Relaxed structures: Pt2Ni3CuAl6

One point defect at a time was put into Pt2Ni3CuAl6: Ni-on-Al antisite (next to 6 Al, 2 Cu, 2 Ni and 4 Pt); Al vacancy (next to 6 Al, 4 Ni and 4 Pt). The perfect cell has 24 atoms. Its lattice was held, and the atoms relaxed.

A neutral Ni-on-Al antisite (next to 6 Al, 2 Cu, 2 Ni and 4 Pt) in Pt2Ni3CuAl6 (Amm2), 24-atom cell, relaxed in r2SCAN:
24
Lattice="5.8751 0 0 0 -5.9551 0 2.9375 -2.9775 -8.7988" pbc="T T T"
Ni 7.344 -4.387 -7.625
Al 4.406 -4.409 -7.452
Al 7.344 -7.577 -7.437
Al 4.406 -7.492 -7.398
Pt 2.919 -5.949 -5.908
Pt 5.893 -5.949 -5.908
Pt 2.927 -3.008 -5.776
Pt 5.885 -3.008 -5.776
Al 1.469 -1.48 -4.252
Al 4.406 -1.472 -4.287
Al 1.469 -4.489 -4.247
Al 4.406 -4.496 -4.249
Ni 2.943 -5.975 -2.895
Ni 5.87 -5.975 -2.895
Ni 2.957 -2.96 -2.862
Ni 5.855 -2.96 -2.862
Al 1.469 -4.468 -1.509
Al 4.406 -4.508 -1.502
Al 1.469 -1.462 -1.486
Al 4.406 -1.429 -1.407
Ni 0.078 -5.881 -0.092
Ni 2.859 -5.881 -0.092
Cu 2.951 -3.011 -0.035
Cu 5.862 -3.011 -0.035

A neutral Ni-on-Al antisite (next to 6 Al, 2 Cu, 2 Ni and 4 Pt) in Pt2Ni3CuAl6 (Amm2), 24-atom cell, relaxed in PBEsol:
24
Lattice="5.8625 0 0 0 -5.9435 0 2.9312 -2.9718 -8.8051" pbc="T T T"
Ni 7.328 -4.353 -7.627
Al 4.397 -4.394 -7.461
Al 7.328 -7.592 -7.444
Al 4.397 -7.483 -7.399
Pt 2.908 -5.936 -5.933
Pt 5.886 -5.936 -5.933
Pt 2.922 -3.006 -5.765
Pt 5.872 -3.006 -5.765
Al 4.397 -4.498 -4.252
Al 1.466 -1.472 -4.257
Al 4.397 -1.461 -4.294
Al 1.466 -4.488 -4.249
Ni 2.936 -5.967 -2.892
Ni 5.858 -5.967 -2.892
Ni 2.957 -2.949 -2.865
Ni 5.837 -2.949 -2.865
Al 4.397 -4.496 -1.505
Al 1.466 -4.444 -1.515
Al 1.466 -1.47 -1.486
Al 4.397 -1.425 -1.397
Ni 0.091 -5.864 -0.107
Ni 2.84 -5.864 -0.107
Cu 2.956 -3.01 -0.02
Cu 5.837 -3.01 -0.02

A neutral Al vacancy (next to 6 Al, 4 Ni and 4 Pt) in Pt2Ni3CuAl6 (Amm2), 24-atom cell, relaxed in r2SCAN:
23
Lattice="5.8751 0 0 0 -5.9551 0 2.9375 -2.9775 -8.7988" pbc="T T T"
Al 4.406 -7.48 -7.434
Al 7.344 -7.485 -7.373
Al 4.406 -4.431 -7.435
Al 7.344 -4.427 -7.442
Pt 2.949 -5.942 -5.854
Pt 5.863 -5.942 -5.854
Pt 2.95 -2.999 -5.798
Pt 5.863 -2.999 -5.798
Al 1.469 -4.469 -4.251
Al 1.469 -1.487 -4.269
Al 4.406 -1.482 -4.257
Ni 2.915 -5.976 -2.906
Ni 5.898 -5.976 -2.906
Ni 2.921 -2.952 -2.87
Ni 5.892 -2.952 -2.87
Al 4.406 -4.507 -1.596
Al 1.469 -4.502 -1.513
Al 1.469 -1.45 -1.498
Al 4.406 -1.44 -1.508
Ni 2.948 -5.932 -0.064
Ni 5.864 -5.932 -0.064
Cu 2.961 -3 -0.091
Cu 5.851 -3 -0.091

A neutral Al vacancy (next to 6 Al, 4 Ni and 4 Pt) in Pt2Ni3CuAl6 (Amm2), 24-atom cell, relaxed in PBEsol:
23
Lattice="5.8625 0 0 0 -5.9435 0 2.9312 -2.9718 -8.8051" pbc="T T T"
Al 4.397 -7.464 -7.437
Al 7.328 -7.471 -7.374
Al 4.397 -4.423 -7.443
Al 7.328 -4.418 -7.447
Pt 2.944 -5.928 -5.855
Pt 5.849 -5.928 -5.855
Pt 2.946 -2.996 -5.799
Pt 5.848 -2.996 -5.799
Al 1.466 -4.46 -4.252
Al 1.466 -1.485 -4.274
Al 4.397 -1.479 -4.259
Ni 2.906 -5.967 -2.91
Ni 5.888 -5.967 -2.91
Ni 2.913 -2.943 -2.871
Ni 5.881 -2.943 -2.871
Al 4.397 -4.497 -1.617
Al 1.466 -4.492 -1.514
Al 1.466 -1.448 -1.495
Al 4.397 -1.437 -1.509
Ni 2.945 -5.914 -0.066
Ni 5.849 -5.914 -0.066
Cu 2.962 -3 -0.092
Cu 5.832 -3 -0.092
